Relaxed structures: GaO

In GaO, a fraction x of the Ga atoms was replaced by Al. Every composition used one cell of 8 atoms with 4 of these sites, and the atoms and the lattice relaxed.

GaO (Immm), relaxed in PBEsol (VASP):
{"group": "Immm", "cell": {"a": 3.284, "b": 3.972, "c": 8.245}, "sites": [["Ga", "4i", 0, 0, 0.1466], ["O", "4j", 0, 0.5, 0.2254]]}

GaO (Immm), relaxed in LDA (SIESTA):
{"group": "Immm", "cell": {"a": 3.258, "b": 3.957, "c": 8.229}, "sites": [["Ga", "4i", 0, 0, 0.1455], ["O", "4j", 0, 0.5, 0.2241]]}

AlGa3O4 (C2), relaxed in PBEsol (VASP):
{"group": "C2", "cell": {"a": 5.108, "b": 8.256, "c": 5.111, "beta": 100.05}, "sites": [["Al", "2b", 0, 0.6682, 0.5], ["Ga", "2a", 0, 0.1402, 0], ["Ga", "2a", 0, 0.8485, 0], ["Ga", "2b", 0, 0.3635, 0.5], ["O", "4c", 0.2435, 0.7218, 0.265], ["O", "4c", 0.2497, 0.268, 0.2418]]}

AlGa3O4 (C2), relaxed in HSE06 (VASP):
{"group": "C2", "cell": {"a": 5.106, "b": 8.27, "c": 5.109, "beta": 99.27}, "sites": [["Al", "2b", 0, 0.6688, 0.5], ["Ga", "2a", 0, 0.1408, 0], ["Ga", "2a", 0, 0.8475, 0], ["Ga", "2b", 0, 0.3628, 0.5], ["O", "4c", 0.2432, 0.7254, 0.2659], ["O", "4c", 0.2497, 0.7646, 0.7586]]}

AlGaO2 (Imm2), relaxed in PBEsol (VASP) (doubtful):
{"group": "Imm2", "cell": {"a": 3.537, "b": 3.604, "c": 8.304}, "sites": [["Al", "2a", 0, 0, 0.837], ["Ga", "2a", 0, 0, 0.1393], ["O", "2b", 0, 0.5, 0.2589], ["O", "2b", 0, 0.5, 0.7648]]}

AlGaO2 (started in Imm2), relaxed in HSE06 (VASP):
{"group": "C2", "cell": {"a": 5.035, "b": 8.305, "c": 3.412, "beta": 132.66}, "sites": [["Al", "2a", 0, 0.8372, 0], ["Ga", "2a", 0, 0.1405, 0], ["O", "2b", 0, 0.2731, 0.5], ["O", "2b", 0, 0.7492, 0.5]]}

AlGaO2 (Imm2), relaxed in LDA (SIESTA) (doubtful: it relaxed to a cell whose proportions differ from the given one's by over 8%):
{"group": "Imm2", "cell": {"a": 3.316, "b": 3.756, "c": 8.273}, "sites": [["Al", "2a", 0, 0, 0.8386], ["Ga", "2a", 0, 0, 0.138], ["O", "2b", 0, 0.5, 0.2411], ["O", "2b", 0, 0.5, 0.7822]]}

Al3GaO4 (C2), relaxed in PBEsol (VASP):
{"group": "C2", "cell": {"a": 4.997, "b": 8.3, "c": 5.0, "beta": 98.54}, "sites": [["Al", "2a", 0, 0.1662, 0], ["Al", "2b", 0, 0.3375, 0.5], ["Al", "2b", 0, 0.6522, 0.5], ["Ga", "2a", 0, 0.8666, 0], ["O", "4c", 0.2448, 0.2673, 0.2617], ["O", "4c", 0.2494, 0.2215, 0.7556]]}

AlO (Immm), relaxed in PBEsol (VASP):
{"group": "Immm", "cell": {"a": 3.223, "b": 3.741, "c": 8.321}, "sites": [["Al", "4i", 0, 0, 0.1554], ["O", "4j", 0, 0.5, 0.2251]]}

AlO (Immm), relaxed in HSE06 (VASP):
{"group": "Immm", "cell": {"a": 3.274, "b": 3.698, "c": 8.29}, "sites": [["Al", "4i", 0, 0, 0.1561], ["O", "4j", 0, 0.5, 0.2308]]}
